LuAsTe (P4/nmm)

This crystal was modelled from ScAsTe (P4/nmm) by replacing Sc by Lu.

Structure relaxed by PBEsol in our DFT code. Relaxed separately: the hybrid HSE06 (our DFT code), the machine-learned potential MACE-MPA-0 and r2SCAN (VASP).

Computing times, on virtual CPUs of a shared Intel Xeon server
Method | k-points | One run
PBEsol (our DFT code) | 10×10×5 | 66 s on 1 CPU
r2SCAN (VASP) | 10×10×5 | not given
HSE06 (our DFT code) | 8×8×4 | 88 s on 6 CPUs
MACE-MPA-0 | n/a | under 1 s on 1 CPU
One run is the wall time to compute the 6-atom cell from scratch, at fixed geometry with those k-points, plus any analysis of its bands, orbitals and charges, which differs between methods.

HSE06 tends to make a metal's bands too wide and its moments too large, so a GGA is often nearer to measurement. The density of states is a broadened average over interpolated bands, and can be 20% or more from the value at the Fermi level itself.

{"space_group": "P4/nmm (No. 129, origin choice 1)", "abc_angstrom": [3.966, 3.966, 8.756], "angles": [90, 90, 90], "sites": [["Lu", "2c", 0.5, 0, 0.2515], ["As", "2a", 0, 0, 0], ["Te", "2c", 0, 0.5, 0.3745]]}

At 0 K, PBEsol finds no imaginary vibration at the zone centre, though HSE06 finds it unstable, with imaginary vibration at the zone centre (down to 114i cm⁻¹).

Property | PBEsol | HSE06 | MACE-MPA-0 | r2SCAN
Formation energy (eV/atom) | −1.091 | −1.202 | −1.078 | −1.193
Volume per atom (Å³) | 22.96 | 23.93 | 24.28 | 24.07
Bulk modulus (GPa) | 76 | n/a | n/a | n/a
Density of states at E_F (states/eV per atom) | 0.35 | 0.27 | n/a | 0.33
Shear modulus (GPa) | 41 | n/a | n/a | n/a
Debye temperature from elasticity (K) | 248 | n/a | n/a | n/a
Highest phonon at Γ (cm⁻¹) | 168 | 157 | 143 | 161

It has no band gap in PBEsol, and the states at the Fermi level are mainly Te p and As p. It has none in HSE06 either.